Computed properties of Na2BaIrO4 (I-4m2)

This crystal was derived from K2BaIrO4 (I-4m2) by replacing K by Na.

Method
We optimised the atoms and lattice with plane-wave HSE06 in VASP, keeping the symmetry. For comparison we relaxed it with r2SCAN (VASP).

Computing times, on virtual CPUs of a shared Intel Xeon server
Method | k-points | One run
HSE06 (VASP) | 2×2×2 | 14 min on 16 CPUs
r2SCAN (VASP) | 4×4×4 | 4.6 min on 8 CPUs
One run is the wall time to compute the 16-atom cell from scratch, at fixed geometry with those k-points, plus any analysis of its bands, orbitals and charges, which differs between methods. Semilocal runs correct the energies, forces and stresses of HSE06 (VASP) for a coarse k-mesh, and a single run's time leaves them out.

Spin-orbit coupling is left out of the properties listed below, though the crystal holds Ir. The HSE06 k-mesh is coarse, which can put its gap about 0.1 eV off. Bulk Na2BaIrO4 was computed with one antiparallel order, which can lower its symmetry. At its relaxed geometry under PBEsol, the parallel order ends about 15 meV per magnetic atom higher, and no other order was tried.

Structure
The crystal is tetragonal (I-4m2). Its 16-atom cell in extended XYZ format, in Å:
16
Lattice="-5.9804 0 0 0 -5.9804 0 0 0 6.9899" pbc="T T T"
O -1.645 -4.635 1.747
O -4.336 -4.635 1.747
O -4.336 -1.345 1.747
O -1.645 -1.345 1.747
O -4.635 -1.645 5.242
O -1.345 -1.645 5.242
O -1.345 -4.336 5.242
O -4.635 -4.336 5.242
Na 0 0 6.99
Na 0 -2.99 1.747
Na -2.99 -2.99 3.495
Na -2.99 0 5.242
Ba 0 0 3.495
Ba -2.99 -2.99 0
Ir -2.99 0 1.747
Ir 0 -2.99 5.242

Properties
Method | Band gap (eV) | Formation energy (eV/atom) | Volume per atom (Å³) | Harmonic-mean hole mass (m_e)
HSE06 | 2.16 | −1.601 | 15.62 | n/a
r2SCAN | 0.86 | −1.766 | 15.49 | 2.54

In HSE06 the gap is indirect; the valence edge is mainly O p and Ir d; the conduction edge is mainly Ir d and O p. PBEsol in the program VASP disagrees on the band gap, giving 0.19 eV. optPBE-vdW typically makes a semiconductor's gap 1.0 eV too narrow. OptPBE-vdW in the program VASP disagrees on the band gap, giving 0.23 eV.

Stability
At 0 K, the machine-learned potential SevenNet-0 finds it unstable, with imaginary vibration at the zone centre (down to 113i cm⁻¹).